Relaxed structures: MgZnO2

A uniaxial stress strained MgZnO2 along [11-20]. Positive strain is tensile. Indices refer to the conventional cell of the ordered crystal (R-3m). On the cubic axes of the simpler crystal in which Mg and Zn aren't told apart, [11-20] is of the type <110>. The atoms and the rest of the lattice relaxed, so that the only stress is the imposed one.

MgZnO2 (R-3m), relaxed in LDA (our DFT code):
{"group": "R-3m", "cell": {"a": 2.963, "c": 28.948}, "sites": [["Mg", "6c", 0, 0, 0.1253], ["O", "3a", 0, 0, 0], ["O", "3b", 0, 0, 0.5], ["O", "6c", 0, 0, 0.2485], ["Zn", "6c", 0, 0, 0.3756]]}

MgZnO2 (R-3m), -1.5% uniaxial strain along [11-20], relaxed in r2SCAN (our DFT code):
{"group": "C2/m", "cell": {"a": 5.216, "b": 2.952, "c": 9.95, "beta": 99.74}, "sites": [["Mg", "4i", 0.1255, 0, 0.3762], ["O", "2a", 0, 0, 0], ["O", "2d", 0, 0.5, 0.5], ["O", "4i", 0.2469, 0, 0.7448], ["Zn", "4i", 0.1248, 0.5, 0.8732]]}

MgZnO2 (R-3m), -1.5% uniaxial strain along [11-20], relaxed in PBEsol (VASP):
{"group": "C2/m", "cell": {"a": 5.224, "b": 2.957, "c": 9.961, "beta": 99.79}, "sites": [["Mg", "4i", 0.1254, 0, 0.3762], ["O", "2a", 0, 0, 0], ["O", "2d", 0, 0.5, 0.5], ["O", "4i", 0.247, 0, 0.7445], ["Zn", "4i", 0.1248, 0.5, 0.873]]}

MgZnO2 (R-3m), -1.5% uniaxial strain along [11-20], relaxed in LDA (our DFT code):
{"group": "C2/m", "cell": {"a": 5.156, "b": 2.919, "c": 9.827, "beta": 99.82}, "sites": [["Mg", "4i", 0.1254, 0, 0.376], ["O", "2a", 0, 0, 0], ["O", "2d", 0, 0.5, 0.5], ["O", "4i", 0.2472, 0, 0.7452], ["Zn", "4i", 0.1248, 0.5, 0.8732]]}

MgZnO2 (R-3m), -1.5% uniaxial strain along [11-20], relaxed in PBEsol+D3 (SIESTA):
{"group": "C2/m", "cell": {"a": 5.198, "b": 2.944, "c": 9.92, "beta": 99.97}, "sites": [["Mg", "4i", 0.125, 0, 0.3756], ["O", "2a", 0, 0, 0], ["O", "2d", 0, 0.5, 0.5], ["O", "4i", 0.2486, 0, 0.7458], ["Zn", "4i", 0.1255, 0.5, 0.8735]]}

MgZnO2 (R-3m), +1.5% uniaxial strain along [11-20], relaxed in r2SCAN (our DFT code):
{"group": "C2/m", "cell": {"a": 5.168, "b": 3.042, "c": 9.91, "beta": 100.37}, "sites": [["Mg", "4i", 0.1251, 0, 0.3759], ["O", "2a", 0, 0, 0], ["O", "2d", 0, 0.5, 0.5], ["O", "4i", 0.25, 0, 0.7453], ["Zn", "4i", 0.1243, 0.5, 0.8735]]}

MgZnO2 (R-3m), +1.5% uniaxial strain along [11-20], relaxed in PBEsol (VASP):
{"group": "C2/m", "cell": {"a": 5.177, "b": 3.047, "c": 9.913, "beta": 100.34}, "sites": [["Mg", "4i", 0.1252, 0, 0.3759], ["O", "2a", 0, 0, 0], ["O", "2d", 0, 0.5, 0.5], ["O", "4i", 0.2497, 0, 0.7451], ["Zn", "4i", 0.1241, 0.5, 0.8733]]}

MgZnO2 (R-3m), +1.5% uniaxial strain along [11-20], relaxed in LDA (our DFT code):
{"group": "C2/m", "cell": {"a": 5.11, "b": 3.008, "c": 9.777, "beta": 100.32}, "sites": [["Mg", "4i", 0.1251, 0, 0.3757], ["O", "2a", 0, 0, 0], ["O", "2d", 0, 0.5, 0.5], ["O", "4i", 0.25, 0, 0.7458], ["Zn", "4i", 0.1243, 0.5, 0.8735]]}

MgZnO2 (R-3m), +1.5% uniaxial strain along [11-20], relaxed in PBEsol+D3 (SIESTA):
{"group": "C2/m", "cell": {"a": 5.157, "b": 3.033, "c": 9.859, "beta": 100.16}, "sites": [["Mg", "4i", 0.1252, 0, 0.3752], ["O", "2a", 0, 0, 0], ["O", "2d", 0, 0.5, 0.5], ["O", "4i", 0.2492, 0, 0.7465], ["Zn", "4i", 0.1239, 0.5, 0.8739]]}

MgZnO2 (R-3m), +3% uniaxial strain along [11-20], relaxed in r2SCAN (our DFT code):
{"group": "C2/m", "cell": {"a": 5.145, "b": 3.087, "c": 9.897, "beta": 100.73}, "sites": [["Mg", "4i", 0.1248, 0, 0.3758], ["O", "2a", 0, 0, 0], ["O", "2d", 0, 0.5, 0.5], ["O", "4i", 0.2483, 0.5, 0.2545], ["Zn", "4i", 0.1243, 0.5, 0.8736]]}

MgZnO2 (R-3m), +3% uniaxial strain along [11-20], relaxed in PBEsol (VASP):
{"group": "C2/m", "cell": {"a": 5.154, "b": 3.092, "c": 9.895, "beta": 100.66}, "sites": [["Mg", "4i", 0.125, 0, 0.3757], ["O", "2a", 0, 0, 0], ["O", "2d", 0, 0.5, 0.5], ["O", "4i", 0.2487, 0.5, 0.2547], ["Zn", "4i", 0.124, 0.5, 0.8735]]}

MgZnO2 (R-3m), +3% uniaxial strain along [11-20], relaxed in LDA (our DFT code):
{"group": "C2/m", "cell": {"a": 5.087, "b": 3.052, "c": 9.757, "beta": 100.62}, "sites": [["Mg", "4i", 0.1248, 0, 0.3755], ["O", "2a", 0, 0, 0], ["O", "2d", 0, 0.5, 0.5], ["O", "4i", 0.2484, 0.5, 0.254], ["Zn", "4i", 0.1243, 0.5, 0.8737]]}

MgZnO2 (R-3m), +3% uniaxial strain along [11-20], relaxed in PBEsol+D3 (SIESTA):
{"group": "C2/m", "cell": {"a": 5.139, "b": 3.078, "c": 9.837, "beta": 100.35}, "sites": [["Mg", "4i", 0.1253, 0, 0.3751], ["O", "2a", 0, 0, 0], ["O", "2d", 0, 0.5, 0.5], ["O", "4i", 0.2499, 0, 0.7467], ["Zn", "4i", 0.1237, 0.5, 0.8741]]}

MgZnO2 (R-3m), +3% uniaxial strain along [11-20], other dimensions held, relaxed in r2SCAN (our DFT code):
{"group": "C2/m", "cell": {"a": 5.192, "b": 3.087, "c": 9.928, "beta": 100.04}, "sites": [["Mg", "4i", 0.1256, 0, 0.3757], ["O", "2a", 0, 0, 0], ["O", "2d", 0, 0.5, 0.5], ["O", "4i", 0.2494, 0, 0.7458], ["Zn", "4i", 0.1237, 0.5, 0.8737]]}

MgZnO2 (R-3m), +3% uniaxial strain along [11-20], other dimensions held, relaxed in PBEsol (VASP):
{"group": "C2/m", "cell": {"a": 5.2, "b": 3.092, "c": 9.935, "beta": 100.05}, "sites": [["Mg", "4i", 0.1258, 0, 0.3756], ["O", "2a", 0, 0, 0], ["O", "2d", 0, 0.5, 0.5], ["O", "4i", 0.2491, 0, 0.7455], ["Zn", "4i", 0.1235, 0.5, 0.8736]]}

MgZnO2 (R-3m), +3% uniaxial strain along [11-20], other dimensions held, relaxed in LDA (our DFT code):
{"group": "C2/m", "cell": {"a": 5.133, "b": 3.052, "c": 9.8, "beta": 100.05}, "sites": [["Mg", "4i", 0.1255, 0, 0.3754], ["O", "2a", 0, 0, 0], ["O", "2d", 0, 0.5, 0.5], ["O", "4i", 0.2497, 0, 0.7463], ["Zn", "4i", 0.1238, 0.5, 0.8738]]}

MgZnO2 (R-3m), +3% uniaxial strain along [11-20], other dimensions held, relaxed in PBEsol+D3 (SIESTA):
{"group": "C2/m", "cell": {"a": 5.176, "b": 3.078, "c": 9.887, "beta": 100.05}, "sites": [["Mg", "4i", 0.1254, 0, 0.375], ["O", "2a", 0, 0, 0], ["O", "2d", 0, 0.5, 0.5], ["O", "4i", 0.2495, 0, 0.7468], ["Zn", "4i", 0.1234, 0.5, 0.8741]]}
